Relaxed structures: K4ZnCSe

Films of K4ZnCSe with (11-20) faces were cut to different thicknesses. Each has the bulk's composition, and bare surfaces. Indices refer to the conventional cell of the ordered crystal (R3m). The in-plane lattice was held at the bulk's, and all atoms relaxed.

The (11-20) surface of K4ZnCSe (R3m), 5.5 Å film, relaxed in PBE:
14
Lattice="9.0472 0 0 -3.3866 8.9694 0 0 0 15.7677" pbc="T T F"
K 6.744 1.544 6.072
K -1.516 7.448 6.204
K 3.632 6.222 6.394
K 2.818 2.808 6.751
Se 0.351 4.925 6.964
Zn 7.046 4.46 7.385
C 5.261 3.986 7.578
C 3.567 8.47 8.19
Zn 5.353 8.945 8.383
Se 2.044 0.44 8.804
K 1.125 7.293 9.017
K 5.325 1.738 9.374
K 0.178 2.963 9.564
K 5.051 6.028 9.695

The (11-20) surface of K4ZnCSe (R3m), 8.3 Å film, relaxed in PBE:
21
Lattice="9.0472 0 0 -3.3866 8.9694 0 0 0 18.5353" pbc="T T F"
K 3.792 5.731 5.376
K 6.736 1.101 6.436
Zn 7.065 4.428 6.466
Se 0.382 5.167 6.536
K 2.637 2.775 6.733
K -1.6 7.662 6.678
C 5.329 3.843 6.845
Zn 8.903 0.171 9.268
Se 2.256 0.663 9.268
K 5.226 2.199 9.268
K -0.384 3.5 9.268
K 4.942 5.725 9.268
K 1.38 7.174 9.268
C 3.692 8.85 9.268
C 5.329 3.843 11.691
K 2.637 2.775 11.802
K -1.6 7.662 11.858
Se 0.382 5.167 11.999
K 6.736 1.101 12.099
Zn 7.065 4.428 12.069
K 3.792 5.731 13.16

The (11-20) surface of K4ZnCSe (R3m), 11.1 Å film, relaxed in PBE:
28
Lattice="9.0472 0 0 -3.3866 8.9694 0 0 0 21.303" pbc="T T F"
K 6.752 1.245 6.219
K -1.556 7.701 6.419
K 2.744 2.862 6.477
K 3.645 6.258 6.539
Se 0.361 5.175 6.648
Zn 7.064 4.436 6.686
C 5.362 3.795 7.085
C 3.609 8.336 8.846
Zn 5.37 8.898 8.917
Se 2.05 0.7 9.13
K 5.181 1.886 9.204
K 1.06 7.162 9.234
K -0.086 3.351 9.322
K 5.422 5.464 9.463
K 7.116 0.98 11.84
K -1.78 7.836 11.98
K 2.754 2.678 12.069
K 3.487 6.37 12.099
Se 0.357 5.185 12.173
Zn 7.063 4.413 12.386
C 5.302 3.851 12.457
C 3.669 8.279 14.218
Zn 5.37 8.92 14.617
Se 2.054 0.691 14.655
K 5.338 1.773 14.764
K 1.051 7.347 14.826
K 0.138 3.217 14.884
K 5.059 5.729 15.084

The (11-20) surface of K4ZnCSe (R3m), 13.8 Å film, relaxed in PBE:
35
Lattice="9.0472 0 0 -3.3866 8.9694 0 0 0 24.0706" pbc="T T F"
K 6.706 1.207 6.314
K 2.76 2.839 6.46
K 3.639 6.223 6.48
K -1.576 7.721 6.464
Zn 7.079 4.433 6.576
Se 0.373 5.204 6.579
C 5.385 3.783 7.009
C 3.641 8.254 9.14
Zn 5.378 8.89 9.092
Se 2.055 0.735 9.169
K -0.112 3.357 9.236
K 1.037 7.179 9.214
K 5.215 1.999 9.347
K 5.384 5.484 9.358
K 7.094 0.928 12.035
K 2.689 2.727 12.035
C 5.348 3.737 12.035
Zn 7.087 4.364 12.035
Se 0.36 5.247 12.035
K 3.503 6.414 12.035
K -1.715 7.898 12.035
K 5.215 1.999 14.724
K 5.384 5.484 14.713
K -0.112 3.357 14.835
Se 2.055 0.735 14.902
K 1.037 7.179 14.857
C 3.641 8.254 14.93
Zn 5.378 8.89 14.979
C 5.385 3.783 17.061
Zn 7.079 4.433 17.495
Se 0.373 5.204 17.492
K 2.76 2.839 17.61
K 3.639 6.223 17.59
K -1.576 7.721 17.607
K 6.706 1.207 17.757
